Relaxed structures: Si3Ge

In Si3Ge, every Ge atom was replaced by C or Sn. Each began in the structure of Si3Ge, and the atoms and the lattice relaxed within its symmetry.

SnSi3 (P-4m2), held on the lattice of Si3Ge, relaxed in PBE (GPAW):
{"group": "P-4m2", "cell": {"a": 3.921, "c": 5.537}, "sites": [["Si", "1a", 0, 0, 0], ["Si", "2g", 0, 0.5, 0.7768], ["Sn", "1c", 0.5, 0.5, 0.5]]}
